Relaxed structures: CaPtCdSn

Biaxial strain was applied to CaPtCdSn in the (010) plane. Positive strain is tensile. Indices refer to the conventional cell of the ordered crystal (Amm2). The atoms and the rest of the lattice relaxed, so that the only stress is the imposed one.

CaPtCdSn (Amm2), -3% biaxial strain in the (010) plane, relaxed in PBEsol (VASP):
{"group": "Amm2", "cell": {"a": 7.534, "b": 4.489, "c": 10.015}, "sites": [["Ca", "2a", 0, 0, 0.4253], ["Ca", "2b", 0.5, 0, 0.5725], ["Cd", "4c", 0.3052, 0, 0.8641], ["Pt", "2a", 0, 0, 0.7061], ["Pt", "2b", 0.5, 0, 0.283], ["Sn", "4c", 0.1999, 0, 0.1424]]}

CaPtCdSn (Amm2), -1.5% biaxial strain in the (010) plane, relaxed in PBEsol (VASP):
{"group": "Amm2", "cell": {"a": 7.651, "b": 4.43, "c": 10.17}, "sites": [["Ca", "2a", 0, 0, 0.4265], ["Ca", "2b", 0.5, 0, 0.5706], ["Cd", "4c", 0.3044, 0, 0.8635], ["Pt", "2a", 0, 0, 0.7073], ["Pt", "2b", 0.5, 0, 0.2806], ["Sn", "4c", 0.1999, 0, 0.144]]}

CaPtCdSn (Amm2), +1.5% biaxial strain in the (010) plane, relaxed in PBEsol (VASP):
{"group": "Amm2", "cell": {"a": 7.884, "b": 4.313, "c": 10.48}, "sites": [["Ca", "2a", 0, 0, 0.4294], ["Ca", "2b", 0.5, 0, 0.5667], ["Cd", "4c", 0.3033, 0, 0.8615], ["Pt", "2a", 0, 0, 0.7102], ["Pt", "2b", 0.5, 0, 0.2758], ["Sn", "4c", 0.2002, 0, 0.1475]]}

CaPtCdSn (Amm2), +3% biaxial strain in the (010) plane, relaxed in PBEsol (VASP):
{"group": "Amm2", "cell": {"a": 8.0, "b": 4.247, "c": 10.635}, "sites": [["Ca", "2a", 0, 0, 0.4312], ["Ca", "2b", 0.5, 0, 0.5645], ["Cd", "4c", 0.3026, 0, 0.8605], ["Pt", "2a", 0, 0, 0.7123], ["Pt", "2b", 0.5, 0, 0.273], ["Sn", "4c", 0.2008, 0, 0.149]]}

CaPtCdSn (Amm2), +3% biaxial strain in the (010) plane, other dimensions held, relaxed in PBEsol (VASP):
{"group": "Amm2", "cell": {"a": 8.0, "b": 4.373, "c": 10.635}, "sites": [["Ca", "2a", 0, 0, 0.4311], ["Ca", "2b", 0.5, 0, 0.5659], ["Cd", "4c", 0.3045, 0, 0.8586], ["Pt", "2a", 0, 0, 0.7107], ["Pt", "2b", 0.5, 0, 0.2745], ["Sn", "4c", 0.1993, 0, 0.1503]]}
